Relaxed structures from a DFT study of P on Si's site in Si3N4 (P63/m)

They can include metastable forms and reference structures, such as a clean host or a free molecule. Learned potentials proposed many of the starting structures, and made any amorphous part.

A periodic cell (N48PSi35, charge -1), relaxed in HSE06:
84
Lattice="3.8028 -6.5866 5.8122 -7.6055 0 5.8122 -3.8028 -6.5866 -5.8122" pbc="T T T"
N -2.786 -8.761 -2.175
N -6.266 -6.393 -2.163
N -2.393 -4.58 -2.204
N -4.791 -4.431 -0.778
N -0.967 -11.191 -0.676
Si -3.595 -9.235 -0.713
N -5.192 -8.546 -0.728
N -9.004 -6.784 -0.726
N -1.462 -6.766 -0.735
Si -6.205 -5.427 -0.728
Si -1.592 -5.056 -0.735
N -1.381 -1.944 -0.734
P -0.152 -11.889 0.725
N -7.61 -8.769 0.732
N -2.814 -8.723 0.727
N 0.006 -8.669 0.73
Si -6.018 -8.097 0.735
Si -1.336 -7.759 0.727
Si -8.992 -7.73 0.734
N -6.185 -6.37 0.729
N -2.418 -4.579 0.717
Si -4.011 -3.909 0.693
N -3.814 -2.195 0.716
Si -2.226 -1.519 0.718
N -0.964 -11.194 2.129
Si -2.486 -12.038 2.193
Si -5.404 -11.634 2.189
N -3.814 -10.951 2.193
Si -3.597 -9.229 2.171
N -5.194 -8.547 2.191
N -8.999 -6.786 2.192
N -1.472 -6.766 2.184
Si -6.203 -5.425 2.183
Si 1.389 -5.419 2.176
Si -9.139 -5.053 2.187
Si -1.598 -5.057 2.175
N -7.57 -4.369 2.172
N -4.803 -4.41 2.164
N -0.003 -4.378 2.178
Si 0.208 -2.666 2.181
Si -7.397 -2.643 2.176
N -1.377 -1.944 2.176
Si -0.194 -10.515 3.54
N -2.777 -8.765 3.626
N -0.021 -8.798 3.625
Si 1.57 -8.119 3.603
Si -1.382 -7.73 3.61
N -6.192 -6.368 3.638
N 1.329 -6.398 3.611
N -2.427 -4.582 3.633
Si -4.015 -3.897 3.628
N -6.585 -2.159 3.636
N -3.813 -2.187 3.616
Si -2.225 -1.519 3.633
Si -5.185 -1.141 3.632
N -6.205 -11.186 3.658
Si -7.803 -10.505 3.728
N -7.615 -8.786 3.652
Si -6.023 -8.104 3.66
Si -8.986 -7.734 3.655
Si -5.337 -11.637 5.086
N -3.769 -10.956 5.101
Si -3.592 -9.231 5.086
N -5.163 -8.536 5.09
N -1.424 -6.778 5.076
Si 1.313 -5.457 5.064
Si -6.211 -5.412 5.097
Si -1.606 -5.051 5.084
N -7.604 -4.375 5.079
N -4.815 -4.377 5.088
N -0.014 -4.367 5.08
Si -7.401 -2.659 5.086
N -6.185 -11.199 6.541
N -2.773 -8.747 6.538
Si -6.08 -8.102 6.539
Si -1.378 -7.722 6.532
N 1.264 -6.391 6.538
N -6.107 -6.326 6.539
N -2.436 -4.603 6.547
N -6.578 -2.184 6.541
Si -4.027 -3.899 6.571
N -5.164 -8.535 7.988
N -1.42 -6.775 7.993
N -4.808 -4.395 8.053

A periodic cell (N48PSi35, charge -2, net moment 1 μB), relaxed in HSE06:
84
Lattice="3.8028 -6.5866 5.8122 -7.6055 0 5.8122 -3.8028 -6.5866 -5.8122" pbc="T T T"
N -2.798 -8.727 -2.189
N -6.278 -6.394 -2.173
N -2.386 -4.582 -2.183
N -1.097 -11.06 -0.808
N -4.8 -4.438 -0.75
Si -3.578 -9.262 -0.726
N -5.178 -8.545 -0.739
N -9.01 -6.782 -0.728
N -1.447 -6.771 -0.731
Si -6.219 -5.43 -0.734
Si -1.582 -5.061 -0.727
N -1.38 -1.941 -0.738
N -7.596 -8.772 0.702
N -2.819 -8.722 0.722
Si -6.006 -8.1 0.722
Si -1.333 -7.773 0.726
Si -8.971 -7.729 0.735
N -6.182 -6.373 0.724
N -2.414 -4.589 0.723
Si -4.006 -3.914 0.701
N -3.815 -2.199 0.715
Si -2.231 -1.502 0.71
N 0.016 -8.663 0.755
P 0.005 -12.111 1.048
Si -2.489 -12.028 2.173
Si -5.419 -11.635 2.184
N -0.973 -11.188 2.179
N -3.826 -10.954 2.186
Si -3.596 -9.237 2.163
N -5.187 -8.543 2.183
N -8.898 -6.806 2.201
N -1.48 -6.771 2.183
Si -6.206 -5.434 2.185
Si 1.401 -5.414 2.177
Si -9.14 -5.081 2.199
Si -1.59 -5.061 2.181
N -7.562 -4.378 2.199
N -4.803 -4.416 2.161
N -0.001 -4.373 2.174
Si -7.396 -2.658 2.179
Si 0.211 -2.658 2.177
N -1.385 -1.952 2.166
N -6.225 -11.192 3.64
Si -0.196 -10.528 3.576
N -7.601 -8.789 3.634
N -2.775 -8.777 3.622
N -0.021 -8.812 3.639
Si 1.564 -8.115 3.597
Si -1.378 -7.739 3.607
N -6.174 -6.374 3.64
N 1.303 -6.412 3.594
N -2.435 -4.591 3.629
Si -4.014 -3.897 3.616
N -6.583 -2.16 3.635
N -3.811 -2.187 3.606
Si -2.221 -1.517 3.627
Si -5.185 -1.139 3.631
Si -7.851 -10.512 3.709
Si -6.022 -8.113 3.654
Si -8.965 -7.747 3.657
Si 1.356 -5.412 5.04
Si -5.378 -11.628 5.084
N -3.785 -10.965 5.093
Si -3.593 -9.245 5.082
N -5.157 -8.537 5.088
N -1.444 -6.792 5.071
Si -6.204 -5.415 5.093
Si -1.611 -5.062 5.08
N -7.596 -4.375 5.088
N -4.815 -4.375 5.065
N -0.043 -4.381 5.078
Si -7.4 -2.655 5.086
N -2.772 -8.761 6.537
Si -6.075 -8.1 6.539
Si -1.38 -7.729 6.528
N 1.264 -6.384 6.525
N -6.101 -6.325 6.533
N -2.444 -4.615 6.535
Si -4.023 -3.9 6.542
N -6.573 -2.172 6.538
N -6.149 -11.212 6.565
N -5.157 -8.537 7.987
N -1.428 -6.78 7.988
N -4.809 -4.386 7.989

A periodic cell (N48PSi35, charge -3), relaxed in HSE06:
84
Lattice="3.8028 -6.5866 5.8122 -7.6055 0 5.8122 -3.8028 -6.5866 -5.8122" pbc="T T T"
N -2.786 -8.756 -2.17
N -6.253 -6.409 -2.169
N -2.429 -4.58 -2.152
N -0.973 -11.161 -0.761
Si -3.594 -9.241 -0.707
N -5.187 -8.548 -0.723
N -8.814 -6.829 -0.737
N -1.466 -6.762 -0.723
Si -6.249 -5.418 -0.741
Si -1.605 -5.05 -0.719
N -4.815 -4.432 -0.685
N -1.38 -1.94 -0.721
N -7.585 -8.786 0.746
N -2.825 -8.711 0.727
N 0.012 -8.648 0.724
Si -6.001 -8.09 0.746
Si -1.339 -7.771 0.733
Si -8.948 -7.723 0.733
N -6.197 -6.37 0.74
N -2.417 -4.584 0.745
Si -4.019 -3.917 0.73
N -3.812 -2.199 0.745
Si -2.23 -1.49 0.729
N -3.843 -10.975 2.14
Si -2.419 -11.975 2.201
Si -5.405 -11.637 2.158
Si -3.567 -9.277 2.182
N -5.165 -8.533 2.193
N -8.999 -6.78 2.201
N -1.469 -6.773 2.192
Si -6.228 -5.428 2.191
Si 1.391 -5.417 2.183
Si -1.587 -5.067 2.184
Si -9.194 -5.028 2.213
N -7.585 -4.368 2.219
N -4.811 -4.427 2.192
N 0 -4.372 2.182
Si 0.217 -2.657 2.181
Si -7.401 -2.649 2.189
N -1.369 -1.946 2.176
N -1.177 -10.942 2.329
N -6.193 -11.111 3.565
Si -0.264 -10.505 3.59
N -7.617 -8.772 3.636
N -2.811 -8.731 3.649
Si 1.559 -8.107 3.621
Si -1.391 -7.744 3.623
N 1.33 -6.386 3.62
N -2.426 -4.607 3.634
Si -4.008 -3.917 3.631
N -6.575 -2.152 3.647
N -3.792 -2.221 3.597
Si -2.219 -1.511 3.635
Si -5.147 -1.154 3.636
Si -7.804 -10.497 3.665
N -0.017 -8.776 3.686
Si -6.015 -8.112 3.658
Si -8.985 -7.724 3.66
N -6.201 -6.371 3.65
Si -5.489 -11.705 5.079
N -3.827 -10.985 5.054
Si -3.616 -9.28 5.086
N -5.163 -8.521 5.098
N -1.433 -6.788 5.086
Si -6.223 -5.413 5.103
Si 1.34 -5.43 5.09
Si -1.599 -5.067 5.079
N -7.608 -4.365 5.101
N -4.825 -4.38 5.078
N -0.02 -4.369 5.068
Si -7.396 -2.645 5.094
P -7.465 -12.171 6.006
N -2.783 -8.767 6.542
Si -6.077 -8.107 6.545
Si -1.385 -7.737 6.539
N 1.255 -6.381 6.543
N -6.104 -6.323 6.545
N -2.453 -4.633 6.513
Si -4.02 -3.905 6.548
N -6.557 -2.173 6.543
N -6.124 -11.149 6.589
N -5.159 -8.513 8.006
N -1.441 -6.79 7.995
N -4.825 -4.38 8.001

A periodic cell (N48PSi35, charge +1), relaxed in DD-RSH-CAM:
84
Lattice="3.8028 -6.5866 5.8122 -7.6055 0 5.8122 -3.8028 -6.5866 -5.8122" pbc="T T T"
N -2.785 -8.783 -2.178
N -6.17 -6.369 -2.194
N -2.433 -4.638 -2.173
N -0.974 -10.985 -0.653
Si -3.607 -9.266 -0.73
N -5.184 -8.559 -0.729
N -9.033 -6.796 -0.72
N -1.401 -6.82 -0.721
Si -6.223 -5.432 -0.731
Si -1.589 -5.089 -0.716
N -4.826 -4.401 -0.746
N -1.379 -1.984 -0.725
P -0.194 -10.505 0.726
N -0.003 -8.867 0.724
N -7.61 -8.786 0.732
N -2.795 -8.781 0.727
Si -6.02 -8.107 0.723
Si -8.997 -7.759 0.726
Si -1.406 -7.765 0.727
N -6.196 -6.38 0.719
N -2.434 -4.639 0.726
Si -4.013 -3.919 0.724
N -3.804 -2.204 0.721
Si -2.211 -1.539 0.728
N -0.975 -10.982 2.106
Si -2.426 -12.029 2.162
Si -5.391 -11.668 2.173
N -3.795 -10.985 2.183
Si -3.606 -9.265 2.182
N -5.186 -8.561 2.178
N -9.035 -6.798 2.174
N -1.395 -6.819 2.173
Si -6.225 -5.435 2.175
Si 1.382 -5.438 2.185
Si -9.2 -5.079 2.198
Si -1.592 -5.086 2.178
N -7.621 -4.401 2.166
N -4.827 -4.41 2.177
N -0.002 -4.408 2.181
Si -7.396 -2.684 2.181
Si 0.204 -2.691 2.179
N -1.378 -1.981 2.181
N -6.23 -11.211 3.63
Si -7.796 -10.49 3.628
Si -0.189 -10.486 3.635
N -7.608 -8.782 3.641
N -2.785 -8.779 3.631
N 0.007 -8.779 3.616
Si -6.016 -8.102 3.629
Si 1.602 -8.103 3.639
Si -8.998 -7.753 3.628
Si -1.385 -7.753 3.635
N -6.199 -6.382 3.63
N -2.428 -4.635 3.63
Si -4.012 -3.919 3.634
N -6.593 -2.189 3.633
N -3.805 -2.197 3.638
Si -2.213 -1.521 3.629
Si -5.192 -1.167 3.635
N 1.445 -6.371 3.65
Si -5.398 -11.664 5.07
N -3.817 -10.988 5.096
Si -3.595 -9.27 5.086
N -5.186 -8.571 5.083
N -1.403 -6.805 5.085
Si -6.225 -5.442 5.087
Si 1.376 -5.441 5.105
Si -1.591 -5.08 5.083
N -7.609 -4.407 5.086
N -4.82 -4.423 5.092
N 0.008 -4.399 5.089
Si -7.4 -2.69 5.087
N -6.288 -11.183 6.54
N -2.792 -8.771 6.538
Si -5.993 -8.12 6.54
Si -1.385 -7.754 6.539
N -6.214 -6.407 6.545
N 1.421 -6.392 6.539
N -2.422 -4.622 6.538
Si -4.01 -3.917 6.541
N -6.592 -2.194 6.54
N -5.185 -8.572 7.994
N -1.407 -6.804 7.993
N -4.818 -4.417 8.006

A periodic cell (N48PSi35, net moment 1 μB), relaxed in DD-RSH-CAM:
84
Lattice="3.8028 -6.5866 5.8122 -7.6055 0 5.8122 -3.8028 -6.5866 -5.8122" pbc="T T T"
N -2.788 -8.762 -2.179
N -6.208 -6.376 -2.167
N -2.396 -4.611 -2.133
Si -3.976 -3.916 -2.094
N -0.932 -11.054 -0.865
Si -3.6 -9.26 -0.729
N -5.184 -8.556 -0.728
N -9.048 -6.783 -0.727
N -1.391 -6.81 -0.722
Si -6.236 -5.425 -0.713
Si -1.563 -5.08 -0.702
N -4.825 -4.407 -0.67
N -1.374 -1.97 -0.724
P -0.346 -10.534 0.723
N -0.038 -8.867 0.724
N -7.611 -8.778 0.711
N -2.81 -8.742 0.726
Si -6.019 -8.103 0.724
Si -1.399 -7.758 0.728
Si -8.998 -7.74 0.723
N -6.211 -6.38 0.733
N -2.418 -4.63 0.741
N -3.794 -2.195 0.739
Si -2.202 -1.508 0.731
Si -4.005 -3.915 0.761
Si -2.376 -12.005 2.192
Si -5.352 -11.655 2.158
N -3.765 -10.974 2.17
Si -3.599 -9.257 2.18
N -5.182 -8.554 2.176
N -9.043 -6.782 2.173
N -1.393 -6.813 2.182
Si -6.241 -5.428 2.18
Si 1.395 -5.442 2.168
Si -9.244 -5.055 2.189
Si -1.575 -5.081 2.184
N -7.637 -4.394 2.164
N -4.828 -4.412 2.198
N 0.013 -4.4 2.179
Si -7.408 -2.679 2.178
Si 0.207 -2.679 2.181
N -1.376 -1.967 2.186
N -0.931 -11.058 2.314
Si -7.774 -10.496 3.544
N -6.19 -11.179 3.587
N -7.607 -8.775 3.597
N -2.792 -8.762 3.637
Si -6.019 -8.103 3.625
Si 1.591 -8.105 3.637
Si -1.377 -7.755 3.641
Si -8.992 -7.743 3.623
N -6.202 -6.38 3.629
N 1.417 -6.384 3.623
N -2.412 -4.624 3.63
Si -4.003 -3.919 3.634
N -6.596 -2.179 3.628
N -3.81 -2.198 3.638
Si -2.22 -1.514 3.636
Si -5.192 -1.153 3.63
N 0.006 -8.786 3.657
Si -5.438 -11.64 5.073
N -3.832 -10.979 5.109
Si -3.606 -9.265 5.086
N -5.198 -8.571 5.083
N -1.402 -6.799 5.088
Si -6.214 -5.447 5.087
Si 1.424 -5.417 5.07
Si -1.565 -5.072 5.079
N -7.584 -4.398 5.099
N -4.806 -4.433 5.075
N 0.026 -4.391 5.079
Si -7.397 -2.679 5.087
N -6.345 -11.184 6.537
N -2.798 -8.76 6.538
Si -6.035 -8.145 6.537
Si -1.382 -7.752 6.539
N -6.217 -6.415 6.534
N 1.46 -6.361 6.537
N -2.397 -4.606 6.524
Si -3.992 -3.914 6.505
N -6.592 -2.18 6.539
N -4.804 -4.425 7.931
N -5.198 -8.577 7.989
N -1.404 -6.796 7.985

A periodic cell (N48PSi35, charge -1), relaxed in DD-RSH-CAM:
84
Lattice="3.8028 -6.5866 5.8122 -7.6055 0 5.8122 -3.8028 -6.5866 -5.8122" pbc="T T T"
N -2.792 -8.763 -2.173
N -6.263 -6.39 -2.162
N -2.393 -4.585 -2.208
N -4.786 -4.43 -0.772
N -0.961 -11.187 -0.678
Si -3.601 -9.239 -0.712
N -5.194 -8.543 -0.725
N -9.005 -6.791 -0.728
N -1.465 -6.768 -0.737
Si -6.201 -5.422 -0.728
Si -1.591 -5.06 -0.739
N -1.386 -1.944 -0.735
P -0.156 -11.884 0.725
N -7.612 -8.769 0.732
N -2.819 -8.727 0.728
N 0.007 -8.65 0.73
Si -6.022 -8.092 0.736
Si -1.342 -7.757 0.726
Si -8.996 -7.734 0.734
N -6.184 -6.365 0.729
N -2.413 -4.585 0.716
Si -4.004 -3.91 0.696
N -3.813 -2.195 0.716
Si -2.227 -1.515 0.719
N -0.958 -11.192 2.131
Si -2.478 -12.037 2.193
Si -5.402 -11.638 2.189
N -3.811 -10.957 2.193
Si -3.602 -9.234 2.173
N -5.196 -8.543 2.191
N -9 -6.794 2.193
N -1.474 -6.768 2.186
Si -6.201 -5.42 2.184
Si 1.392 -5.412 2.175
Si -9.138 -5.062 2.186
Si -1.595 -5.061 2.176
N -7.573 -4.372 2.171
N -4.799 -4.408 2.167
N -0.004 -4.376 2.179
Si 0.204 -2.664 2.182
Si -7.403 -2.646 2.174
N -1.381 -1.943 2.177
Si -0.192 -10.514 3.544
N -2.783 -8.766 3.627
N -0.019 -8.798 3.625
Si 1.568 -8.112 3.603
Si -1.385 -7.734 3.61
N -6.19 -6.361 3.639
N 1.333 -6.391 3.609
N -2.424 -4.587 3.634
Si -4.007 -3.896 3.629
N -6.591 -2.16 3.633
N -3.812 -2.186 3.617
Si -2.226 -1.516 3.636
Si -5.189 -1.147 3.631
N -6.202 -11.192 3.659
Si -7.798 -10.504 3.724
N -7.613 -8.786 3.652
Si -6.025 -8.098 3.659
Si -8.989 -7.741 3.656
Si -5.335 -11.646 5.087
N -3.77 -10.959 5.1
Si -3.598 -9.234 5.084
N -5.166 -8.532 5.089
N -1.423 -6.783 5.077
Si 1.322 -5.456 5.065
Si -6.21 -5.403 5.096
Si -1.602 -5.056 5.084
N -7.607 -4.373 5.077
N -4.811 -4.375 5.086
N -0.011 -4.372 5.082
Si -7.406 -2.657 5.084
N -6.187 -11.21 6.541
N -2.778 -8.748 6.536
Si -6.079 -8.09 6.538
Si -1.38 -7.729 6.531
N 1.267 -6.389 6.538
N -6.109 -6.316 6.537
N -2.431 -4.608 6.547
N -6.583 -2.184 6.541
Si -4.019 -3.899 6.568
N -5.167 -8.532 7.988
N -1.42 -6.78 7.992
N -4.803 -4.394 8.049

A periodic cell (N48PSi35, charge -2, net moment 1 μB), relaxed in DD-RSH-CAM:
84
Lattice="3.8028 -6.5866 5.8122 -7.6055 0 5.8122 -3.8028 -6.5866 -5.8122" pbc="T T T"
N -2.804 -8.729 -2.189
N -6.275 -6.389 -2.167
N -2.379 -4.588 -2.18
N -1.12 -11.051 -0.845
N -4.797 -4.434 -0.751
Si -3.584 -9.263 -0.726
N -5.183 -8.543 -0.736
N -9.008 -6.792 -0.727
N -1.451 -6.773 -0.735
Si -6.217 -5.425 -0.729
Si -1.577 -5.066 -0.724
N -1.387 -1.942 -0.739
N -7.594 -8.777 0.703
N -2.819 -8.726 0.721
Si -6.009 -8.096 0.724
Si -1.339 -7.763 0.728
Si -8.97 -7.737 0.736
N -6.181 -6.37 0.727
N -2.413 -4.591 0.722
Si -4.004 -3.914 0.702
N -3.813 -2.2 0.715
Si -2.233 -1.498 0.71
N 0.02 -8.625 0.753
P 0.006 -12.106 1.064
Si -2.49 -12.03 2.176
Si -5.416 -11.643 2.189
N -0.97 -11.199 2.192
N -3.826 -10.955 2.187
Si -3.6 -9.237 2.161
N -5.19 -8.542 2.183
N -8.903 -6.81 2.2
N -1.484 -6.773 2.191
Si -6.196 -5.428 2.185
Si 1.404 -5.409 2.171
Si -9.124 -5.087 2.208
Si -1.587 -5.065 2.179
N -7.555 -4.376 2.201
N -4.795 -4.412 2.164
N 0 -4.372 2.176
Si -7.4 -2.655 2.179
Si 0.204 -2.656 2.177
N -1.391 -1.951 2.167
N -6.225 -11.198 3.643
Si -0.187 -10.529 3.578
N -7.602 -8.786 3.632
N -2.782 -8.78 3.622
N -0.022 -8.813 3.637
Si 1.56 -8.111 3.594
Si -1.384 -7.745 3.61
N -6.172 -6.367 3.639
N 1.303 -6.41 3.586
N -2.429 -4.595 3.628
Si -4.004 -3.896 3.617
N -6.587 -2.16 3.636
N -3.81 -2.187 3.608
Si -2.223 -1.512 3.629
Si -5.187 -1.145 3.631
Si -7.851 -10.51 3.697
Si -6.027 -8.107 3.652
Si -8.97 -7.751 3.655
Si 1.352 -5.412 5.033
Si -5.377 -11.641 5.085
N -3.789 -10.965 5.094
Si -3.602 -9.244 5.081
N -5.163 -8.533 5.085
N -1.442 -6.797 5.074
Si -6.199 -5.407 5.092
Si -1.61 -5.068 5.081
N -7.595 -4.372 5.086
N -4.809 -4.372 5.062
N -0.048 -4.382 5.078
Si -7.405 -2.653 5.087
N -2.779 -8.763 6.536
Si -6.071 -8.084 6.538
Si -1.384 -7.737 6.528
N 1.271 -6.381 6.526
N -6.094 -6.314 6.527
N -2.437 -4.621 6.538
Si -4.015 -3.905 6.539
N -6.577 -2.171 6.538
N -6.14 -11.243 6.576
N -5.16 -8.536 7.987
N -1.425 -6.787 7.987
N -4.805 -4.384 7.98

A periodic cell (N48PSi35, charge -3), relaxed in DD-RSH-CAM:
84
Lattice="3.8028 -6.5866 5.8122 -7.6055 0 5.8122 -3.8028 -6.5866 -5.8122" pbc="T T T"
N -2.791 -8.759 -2.17
N -6.254 -6.408 -2.163
N -2.426 -4.585 -2.155
N -0.974 -11.164 -0.776
Si -3.598 -9.243 -0.707
N -5.189 -8.547 -0.721
N -8.819 -6.837 -0.737
N -1.467 -6.764 -0.728
Si -6.244 -5.416 -0.737
Si -1.605 -5.053 -0.721
N -4.812 -4.43 -0.679
N -1.385 -1.937 -0.721
N -7.585 -8.787 0.745
N -2.826 -8.714 0.727
N 0.013 -8.624 0.723
Si -6.004 -8.087 0.746
Si -1.345 -7.765 0.733
Si -8.951 -7.731 0.732
N -6.197 -6.368 0.743
N -2.414 -4.587 0.744
Si -4.013 -3.916 0.733
N -3.812 -2.198 0.746
Si -2.232 -1.485 0.731
N -3.841 -10.974 2.142
Si -2.421 -11.977 2.208
Si -5.4 -11.642 2.157
Si -3.573 -9.275 2.182
N -5.17 -8.531 2.193
N -8.999 -6.789 2.2
N -1.471 -6.774 2.196
Si -6.224 -5.423 2.192
Si 1.393 -5.411 2.182
Si -1.586 -5.069 2.184
Si -9.188 -5.038 2.213
N -7.584 -4.369 2.219
N -4.807 -4.424 2.194
N -0.001 -4.372 2.183
Si 0.21 -2.656 2.181
Si -7.408 -2.649 2.188
N -1.374 -1.944 2.179
N -1.181 -10.949 2.347
N -6.187 -11.116 3.562
Si -0.261 -10.506 3.597
N -7.616 -8.774 3.634
N -2.816 -8.732 3.648
Si 1.555 -8.104 3.62
Si -1.395 -7.748 3.624
N 1.33 -6.384 3.617
N -2.423 -4.61 3.635
Si -4.002 -3.916 3.632
N -6.581 -2.155 3.646
N -3.792 -2.221 3.599
Si -2.222 -1.508 3.638
Si -5.151 -1.16 3.635
Si -7.796 -10.499 3.658
N -0.018 -8.776 3.685
Si -6.018 -8.107 3.657
Si -8.987 -7.73 3.658
N -6.2 -6.366 3.65
Si -5.48 -11.71 5.074
N -3.822 -10.983 5.055
Si -3.621 -9.278 5.085
N -5.167 -8.517 5.097
N -1.432 -6.793 5.087
Si -6.221 -5.406 5.101
Si 1.342 -5.43 5.087
Si -1.596 -5.072 5.079
N -7.61 -4.364 5.1
N -4.819 -4.378 5.078
N -0.019 -4.371 5.069
Si -7.403 -2.644 5.093
P -7.461 -12.151 5.997
N -2.788 -8.767 6.542
Si -6.075 -8.094 6.543
Si -1.388 -7.741 6.54
N 1.26 -6.376 6.543
N -6.106 -6.312 6.544
N -2.446 -4.636 6.513
Si -4.012 -3.906 6.546
N -6.564 -2.175 6.543
N -6.11 -11.164 6.585
N -5.164 -8.512 8.005
N -1.439 -6.796 7.995
N -4.82 -4.38 7.997

A periodic cell (N48PSi35, charge -2, net moment 1 μB), relaxed in HSE06:
84
Lattice="3.8028 -6.5866 5.8122 -7.6055 0 5.8122 -3.8028 -6.5866 -5.8122" pbc="T T T"
N -2.783 -8.766 -2.172
N -6.271 -6.413 -2.156
N -2.41 -4.578 -2.19
N -0.978 -11.184 -0.727
Si -3.593 -9.239 -0.707
N -5.189 -8.555 -0.724
N -8.911 -6.811 -0.74
N -1.461 -6.768 -0.734
Si -6.19 -5.431 -0.734
Si -1.6 -5.053 -0.737
N -4.782 -4.436 -0.711
N -1.381 -1.95 -0.726
P 0.004 -12.108 0.399
N -7.597 -8.782 0.737
N -2.82 -8.719 0.729
N 0.012 -8.66 0.715
Si -6.007 -8.1 0.741
Si -1.336 -7.768 0.728
Si -8.969 -7.733 0.73
N -6.19 -6.377 0.735
N -2.407 -4.587 0.732
Si -4.004 -3.919 0.724
N -3.81 -2.201 0.737
Si -2.228 -1.506 0.725
Si -2.44 -11.993 2.211
Si -5.409 -11.65 2.178
N -3.843 -10.97 2.173
Si -3.582 -9.263 2.176
N -5.185 -8.555 2.194
N -9.004 -6.787 2.189
N -1.458 -6.775 2.188
Si -6.218 -5.433 2.186
Si 1.392 -5.424 2.179
Si -1.586 -5.067 2.179
Si -9.178 -5.044 2.184
N -7.585 -4.377 2.18
N -4.807 -4.426 2.184
N 0.004 -4.378 2.183
Si -7.4 -2.654 2.182
Si 0.213 -2.664 2.18
N -1.371 -1.947 2.178
N -1.105 -11.041 2.273
N -6.203 -11.191 3.638
Si -0.243 -10.515 3.566
N -7.614 -8.789 3.643
N -2.794 -8.741 3.632
Si 1.565 -8.116 3.616
Si -1.38 -7.74 3.618
N -6.201 -6.376 3.644
N 1.33 -6.393 3.615
N -2.424 -4.603 3.635
Si -4.01 -3.915 3.632
N -6.582 -2.161 3.639
N -3.803 -2.212 3.61
Si -2.224 -1.521 3.637
Si -5.165 -1.158 3.626
Si -7.799 -10.51 3.698
N -0.014 -8.788 3.66
Si -6.017 -8.113 3.66
Si -8.985 -7.733 3.653
Si -5.325 -11.667 5.064
N -3.755 -10.963 5.07
Si -3.588 -9.243 5.083
N -5.159 -8.541 5.095
N -1.423 -6.784 5.082
Si 1.313 -5.451 5.08
Si -6.218 -5.417 5.099
Si -1.604 -5.062 5.087
N -7.604 -4.375 5.086
N -4.819 -4.386 5.085
N -0.021 -4.368 5.076
Si -7.4 -2.658 5.088
N -6.143 -11.223 6.507
N -2.776 -8.756 6.543
Si -6.077 -8.106 6.541
Si -1.376 -7.734 6.533
N 1.274 -6.386 6.545
N -6.101 -6.328 6.541
N -2.447 -4.621 6.538
N -6.566 -2.184 6.539
Si -4.025 -3.907 6.56
N -5.163 -8.531 7.996
N -1.432 -6.792 7.99
N -4.811 -4.395 8.031

A periodic cell (N48PSi35, charge -2, net moment 1 μB), relaxed in DD-RSH-CAM:
84
Lattice="3.8028 -6.5866 5.8122 -7.6055 0 5.8122 -3.8028 -6.5866 -5.8122" pbc="T T T"
N -2.789 -8.769 -2.171
N -6.271 -6.412 -2.152
N -2.407 -4.582 -2.194
N -0.972 -11.19 -0.736
Si -3.599 -9.24 -0.706
N -5.192 -8.552 -0.722
N -8.914 -6.82 -0.741
N -1.465 -6.771 -0.737
Si -6.183 -5.426 -0.732
Si -1.599 -5.058 -0.739
N -4.775 -4.434 -0.703
N -1.386 -1.948 -0.727
P 0.008 -12.105 0.387
N -7.596 -8.782 0.737
N -2.823 -8.723 0.73
N 0.014 -8.634 0.716
Si -6.009 -8.095 0.742
Si -1.343 -7.765 0.728
Si -8.972 -7.74 0.73
N -6.189 -6.373 0.736
N -2.403 -4.59 0.733
Si -3.996 -3.918 0.727
N -3.81 -2.201 0.737
Si -2.231 -1.501 0.725
Si -2.442 -11.989 2.217
Si -5.408 -11.658 2.176
N -3.848 -10.973 2.173
Si -3.587 -9.265 2.177
N -5.189 -8.553 2.194
N -9.005 -6.795 2.189
N -1.461 -6.777 2.191
Si -6.214 -5.429 2.187
Si 1.396 -5.417 2.179
Si -9.177 -5.054 2.181
Si -1.582 -5.071 2.18
N -7.586 -4.379 2.177
N -4.802 -4.425 2.186
N 0.005 -4.376 2.183
Si -7.407 -2.656 2.182
Si 0.206 -2.662 2.181
N -1.378 -1.945 2.179
N -1.123 -11.029 2.301
N -6.198 -11.198 3.637
Si -0.24 -10.513 3.574
N -7.613 -8.79 3.645
N -2.801 -8.741 3.633
Si 1.561 -8.11 3.615
Si -1.384 -7.745 3.619
N -6.2 -6.371 3.645
N 1.332 -6.388 3.613
N -2.42 -4.606 3.636
Si -4.004 -3.915 3.633
N -6.588 -2.163 3.639
N -3.804 -2.213 3.611
Si -2.227 -1.518 3.64
Si -5.169 -1.165 3.624
Si -7.791 -10.512 3.694
N -0.014 -8.786 3.66
Si -6.018 -8.107 3.66
Si -8.989 -7.74 3.653
Si -5.312 -11.676 5.057
N -3.75 -10.963 5.067
Si -3.593 -9.242 5.082
N -5.163 -8.538 5.095
N -1.423 -6.789 5.082
Si -6.214 -5.41 5.098
Si 1.316 -5.449 5.08
Si -1.601 -5.067 5.087
N -7.605 -4.374 5.085
N -4.814 -4.383 5.085
N -0.02 -4.37 5.077
Si -7.407 -2.657 5.088
N -6.134 -11.245 6.497
N -2.782 -8.757 6.543
Si -6.075 -8.091 6.541
Si -1.38 -7.74 6.533
N 1.279 -6.381 6.547
N -6.096 -6.315 6.541
N -2.444 -4.626 6.537
N -6.573 -2.185 6.539
Si -4.018 -3.907 6.559
N -5.167 -8.527 7.996
N -1.433 -6.799 7.989
N -4.805 -4.394 8.028
